Relaxed structures: Zr4PdAg

In Zr4PdAg, a fraction x of the Pd atoms was replaced by Li. Every composition used one cell of 12 atoms with 2 of these sites, and the atoms and the lattice relaxed.

Zr4PdAg (P4/mmm), relaxed in GAM (VASP):
{"group": "P4/mmm", "cell": {"a": 3.306, "c": 11.724}, "sites": [["Ag", "1d", 0.5, 0.5, 0.5], ["Pd", "1a", 0, 0, 0], ["Zr", "2g", 0, 0, 0.3297], ["Zr", "2h", 0.5, 0.5, 0.1524]]}

Zr4PdAg (P4/mmm), relaxed in HSE06 (our DFT code):
{"group": "P4/mmm", "cell": {"a": 3.285, "c": 11.502}, "sites": [["Ag", "1d", 0.5, 0.5, 0.5], ["Pd", "1a", 0, 0, 0], ["Zr", "2g", 0, 0, 0.3302], ["Zr", "2h", 0.5, 0.5, 0.1514]]}

Zr8LiPdAg2 (I4/mmm), relaxed in PBEsol (our DFT code):
{"group": "I4/mmm", "cell": {"a": 4.554, "c": 23.246}, "sites": [["Ag", "4d", 0, 0.5, 0.25], ["Li", "2a", 0, 0, 0], ["Pd", "2b", 0, 0, 0.5], ["Zr", "4e", 0, 0, 0.166], ["Zr", "4e", 0, 0, 0.3321], ["Zr", "8g", 0, 0.5, 0.0777]]}

Zr8LiPdAg2 (I4/mmm), relaxed in GAM (VASP):
{"group": "I4/mmm", "cell": {"a": 4.625, "c": 24.067}, "sites": [["Ag", "4d", 0, 0.5, 0.25], ["Li", "2a", 0, 0, 0], ["Pd", "2b", 0, 0, 0.5], ["Zr", "4e", 0, 0, 0.1649], ["Zr", "4e", 0, 0, 0.3344], ["Zr", "8g", 0, 0.5, 0.0777]]}

Zr8LiPdAg2 (I4/mmm), relaxed in HSE06 (our DFT code):
{"group": "I4/mmm", "cell": {"a": 4.587, "c": 23.788}, "sites": [["Ag", "4d", 0, 0.5, 0.25], ["Li", "2a", 0, 0, 0], ["Pd", "2b", 0, 0, 0.5], ["Zr", "4e", 0, 0, 0.1652], ["Zr", "4e", 0, 0, 0.333], ["Zr", "8g", 0, 0.5, 0.0786]]}

Zr4LiAg (P4/mmm), relaxed in r2SCAN (our DFT code):
{"group": "P4/mmm", "cell": {"a": 3.238, "c": 12.282}, "sites": [["Ag", "1d", 0.5, 0.5, 0.5], ["Li", "1a", 0, 0, 0], ["Zr", "2g", 0, 0, 0.3383], ["Zr", "2h", 0.5, 0.5, 0.1689]]}

Zr4LiAg (P4/mmm), relaxed in PBEsol (our DFT code):
{"group": "P4/mmm", "cell": {"a": 3.174, "c": 12.289}, "sites": [["Ag", "1d", 0.5, 0.5, 0.5], ["Li", "1a", 0, 0, 0], ["Zr", "2g", 0, 0, 0.338], ["Zr", "2h", 0.5, 0.5, 0.1679]]}

Zr4LiAg (P4/mmm), relaxed in GAM (VASP):
{"group": "P4/mmm", "cell": {"a": 3.287, "c": 11.928}, "sites": [["Ag", "1d", 0.5, 0.5, 0.5], ["Li", "1a", 0, 0, 0], ["Zr", "2g", 0, 0, 0.3303], ["Zr", "2h", 0.5, 0.5, 0.1542]]}

Zr4LiAg (P4/mmm), relaxed in HSE06 (our DFT code):
{"group": "P4/mmm", "cell": {"a": 3.24, "c": 12.312}, "sites": [["Ag", "1d", 0.5, 0.5, 0.5], ["Li", "1a", 0, 0, 0], ["Zr", "2g", 0, 0, 0.3366], ["Zr", "2h", 0.5, 0.5, 0.1698]]}
